Crystal record: YPd4B (P6/mmm)

This crystal was built from YNi4B (P6/mmm) by replacing Ni by Pd.

Method
Structure relaxed by PBEsol in the program GPAW. Relaxed separately: the machine-learned potential PET-OMat-S.

Computing times, on virtual CPUs of a shared Intel Xeon server
Method | k-points | One run
PBEsol (GPAW) | 8×8×5 | 2.4 min on 8 CPUs
LAK (VASP) | 8×8×5 | not given
PET-OMat-S | n/a | under 1 s on 1 CPU
One run is the wall time to compute the 12-atom cell from scratch, at fixed geometry with those k-points, plus any analysis of its bands, orbitals and charges, which differs between methods.

The density of states is a broadened average over interpolated bands, and can be 20% or more from the value at the Fermi level itself.

Structure
data_YPd4B
_symmetry_space_group_name_H-M 'P6/mmm'
_symmetry_Int_Tables_number 191
_cell_length_a 5.354
_cell_length_b 5.354
_cell_length_c 7.514
_cell_angle_alpha 90
_cell_angle_beta 90
_cell_angle_gamma 120
loop_
_atom_site_label
_atom_site_fract_x
_atom_site_fract_y
_atom_site_fract_z
B1 0.3333 0.6667 0.5
Pd1 0.3333 0.6667 0
Pd2 0 0.5 0.3021
Y1 0 0 0.5
Y2 0 0 0

Properties
Property | PBEsol | PET-OMat-S
Formation energy (eV/atom) | −0.643 | −0.630
Volume per atom (Å³) | 15.54 | 16.19
Bulk modulus (GPa) | n/a | 137
Density of states within 0.4 eV of E_F (states/eV per atom) | 0.33 | n/a

It has no band gap in PBEsol.

Stability
At 0 K, PET-OMat-S finds no imaginary vibration in a supercell of 48 atoms.